Crystal record: CaNiZnSi2 (I-4m2)

CaNiZnSi2 was derived from CaNiCuSi2 (I-4m2) by replacing Cu by Zn.

Structure relaxed by r2SCAN in our DFT code. Relaxed separately: the hybrid HSE06 (our DFT code), PBEsol (our DFT code) and the machine-learned potential PET-OMat-S.

Computing times, on virtual CPUs of a shared AMD EPYC server
Method | k-points | One run
r2SCAN (our DFT code) | 10×10×10 | 53 s on 1 CPU
PBEsol (our DFT code) | 10×10×10 | 35 s on 1 CPU
MS-B86bl (VASP) | 10×10×10 | not given
MS2 (VASP) | 10×10×10 | not given
HSE06 (our DFT code) | 8×8×8 | 47 s on 4 CPUs
HSE12s (our DFT code) | 8×8×8 | 55 s on 4 CPUs
PET-OMat-S | n/a | under 1 s on 1 CPU
PBEsol+DMFT (w2dynamics) | 12×12×12 | not given
One run is the wall time to compute the 5-atom cell from scratch, at fixed geometry with those k-points, plus any analysis of its bands, orbitals and charges, which differs between methods. DMFT's k-points and times are for primitive cells, which can have fewer atoms, and one run covers its bands and all the iterations of its loop.

The properties listed below are for a state with no moment on Ni. HSE06 tends to make a metal's bands too wide and its moments too large, so a GGA is often nearer to measurement. The density of states is a broadened average over interpolated bands, and can be 20% or more from the value at the Fermi level itself.

data_CaNiZnSi2
_symmetry_space_group_name_H-M 'I-4m2'
_symmetry_Int_Tables_number 119
_cell_length_a 4.011
_cell_length_b 4.011
_cell_length_c 10.031
_cell_angle_alpha 90
_cell_angle_beta 90
_cell_angle_gamma 90
loop_
_atom_site_label
_atom_site_fract_x
_atom_site_fract_y
_atom_site_fract_z
Si1 0 0 0.3812
Ca1 0 0 0
Ni1 0.5 0 0.25
Zn1 0 0.5 0.25

Property | r2SCAN | HSE06 | PBEsol | PET-OMat-S
Formation energy (eV/atom) | −0.489 | −0.440 | −0.513 | −0.462
Volume per atom (Å³) | 16.14 | 16.29 | 15.83 | 16.42
Bulk modulus (GPa) | n/a | 97 | 102 | 91
Density of states at E_F (states/eV per atom) | 0.37 | 0.28 | 0.38 | n/a
Shear modulus (GPa) | n/a | 60 | 59 | 55
Debye temperature from elasticity (K) | n/a | 474 | 469 | 458
Highest phonon at Γ (cm⁻¹) | 405 | 414 | 415 | 416

It has no band gap in r2SCAN, and the states at the Fermi level are mainly Si p and Ni d. It has none in HSE06 or HSE12s either. Dynamical mean-field theory (PBEsol+DMFT in w2dynamics; U = 8.5 eV and J = 0.93 eV on Ni d) describes the paramagnet at 600 K. Such results depend on U and J. The paramagnet is a Fermi liquid. It has a mass enhancement of 1.1 and no large unscreened d moment.

At 0 K, r2SCAN finds no imaginary vibration at the zone centre.